Relaxed structures: Mg3SnSe2Te2

In Mg3SnSe2Te2, every Sn atom was replaced by Cd, Pt or Hg. Each began in the structure of Mg3SnSe2Te2, and the atoms and the lattice relaxed within its symmetry.

Mg3SnSe2Te2 (Pmmm), unstable to distortion according to a learned potential, relaxed in MS2 (VASP):
{"group": "Pmmm", "cell": {"a": 4.089, "b": 5.924, "c": 8.212}, "sites": [["Mg", "1c", 0, 0, 0.5], ["Mg", "2t", 0.5, 0.5, 0.2541], ["Se", "2s", 0.5, 0, 0.268], ["Sn", "1a", 0, 0, 0], ["Te", "1e", 0, 0.5, 0], ["Te", "1g", 0, 0.5, 0.5]]}

Mg3CdSe2Te2 (Pmmm), unstable to distortion according to a learned potential, relaxed in PBEsol (VASP):
{"group": "Pmmm", "cell": {"a": 4.067, "b": 5.708, "c": 8.135}, "sites": [["Cd", "1a", 0, 0, 0], ["Mg", "1c", 0, 0, 0.5], ["Mg", "2t", 0.5, 0.5, 0.2519], ["Se", "2s", 0.5, 0, 0.2575], ["Te", "1e", 0, 0.5, 0], ["Te", "1g", 0, 0.5, 0.5]]}

Mg3CdSe2Te2 (Pmmm), unstable to distortion according to a learned potential, relaxed in MS2 (VASP):
{"group": "Pmmm", "cell": {"a": 4.077, "b": 5.708, "c": 8.162}, "sites": [["Cd", "1a", 0, 0, 0], ["Mg", "1c", 0, 0, 0.5], ["Mg", "2t", 0.5, 0.5, 0.2522], ["Se", "2s", 0.5, 0, 0.2594], ["Te", "1e", 0, 0.5, 0], ["Te", "1g", 0, 0.5, 0.5]]}

Mg3PtSe2Te2 (Pmmm), unstable to distortion according to a learned potential, relaxed in PBEsol (VASP):
{"group": "Pmmm", "cell": {"a": 4.008, "b": 5.594, "c": 7.971}, "sites": [["Mg", "1c", 0, 0, 0.5], ["Mg", "2t", 0.5, 0.5, 0.2432], ["Pt", "1a", 0, 0, 0], ["Se", "2s", 0.5, 0, 0.2166], ["Te", "1e", 0, 0.5, 0], ["Te", "1g", 0, 0.5, 0.5]]}

Mg3PtSe2Te2 (Pmmm), unstable to distortion according to a learned potential, relaxed in MS2 (VASP):
{"group": "Pmmm", "cell": {"a": 4.013, "b": 5.586, "c": 7.984}, "sites": [["Mg", "1c", 0, 0, 0.5], ["Mg", "2t", 0.5, 0.5, 0.2423], ["Pt", "1a", 0, 0, 0], ["Se", "2s", 0.5, 0, 0.2169], ["Te", "1e", 0, 0.5, 0], ["Te", "1g", 0, 0.5, 0.5]]}

Mg3HgSe2Te2 (Pmmm), unstable to distortion according to a learned potential, relaxed in PBEsol (VASP):
{"group": "Pmmm", "cell": {"a": 4.1, "b": 5.67, "c": 8.216}, "sites": [["Hg", "1a", 0, 0, 0], ["Mg", "1c", 0, 0, 0.5], ["Mg", "2t", 0.5, 0.5, 0.2542], ["Se", "2s", 0.5, 0, 0.2652], ["Te", "1e", 0, 0.5, 0], ["Te", "1g", 0, 0.5, 0.5]]}

Mg3HgSe2Te2 (Pmmm), unstable to distortion according to a learned potential, relaxed in MS2 (VASP):
{"group": "Pmmm", "cell": {"a": 4.111, "b": 5.654, "c": 8.253}, "sites": [["Hg", "1a", 0, 0, 0], ["Mg", "1c", 0, 0, 0.5], ["Mg", "2t", 0.5, 0.5, 0.2547], ["Se", "2s", 0.5, 0, 0.2676], ["Te", "1e", 0, 0.5, 0], ["Te", "1g", 0, 0.5, 0.5]]}
